Crystal record: Ta2V2C3Si (R3m)

Ta2V2C3Si was built from Ta2Nb2C3Si (R3m; itself made from TaC by substitution) by replacing Nb by V.

How was it computed?
VASP relaxed the cell in LDA, with PBE PAW potentials (C, Si, V_sv, Ta_pv), a 520 eV cutoff, Gaussian smearing of 0.1 eV. A copy was also relaxed with the machine-learned potential PET-OMAD-S.

Computing times, on virtual CPUs of a shared server
Method | k-points | One run
LDA (VASP) | 14×14×14 | 3.9 min on 4 CPUs
r2SCAN+rVV10 (VASP) | 14×14×14 | 8.4 min on 6 CPUs
PET-OMAD-S | n/a | under 1 s on 1 CPU
One run is the wall time to compute the 8-atom cell from scratch, at fixed geometry with those k-points, plus any analysis of its bands, orbitals and charges, which differs between methods.

A machine-learned potential finds that this structure, once disturbed, distorts and gains at least 10 meV per atom. The density of states is a broadened average over interpolated bands, and can be 20% or more from the value at the Fermi level itself. The formation energy's elemental references include diamond-cubic C.

Where are the atoms?
The crystal is trigonal (R3m). Its primitive cell in JSON:
{"lattice_angstrom": [[0.0, 2.6, -1.5011], [0.0, 0.0, -3.0022], [-11.3996, -0.8667, 1.5011]], "species": ["C", "C", "C", "Si", "V", "V", "Ta", "Ta"], "fractional": [[0.62, 0.62, 0.86], [0.8844, 0.8844, 0.6531], [0.3638, 0.3638, 0.0913], [0.1303, 0.1303, 0.391], [0.2527, 0.2527, 0.758], [0.5231, 0.5231, 0.5692], [0.9922, 0.9922, 0.9766], [0.7336, 0.7336, 0.2008]]}

What does the calculation predict?
Property | LDA | PET-OMAD-S
Formation energy (eV/atom) | −0.522 | −0.557
Volume per atom (Å³) | 11.12 | 11.23
Density of states at E_F (states/eV per atom) | 0.57 | n/a

It has no band gap in LDA, and the states at the Fermi level are mainly V d and Ta d.

What is known of its stability?
At 0 K, PET-OMAD-S finds it unstable against strain.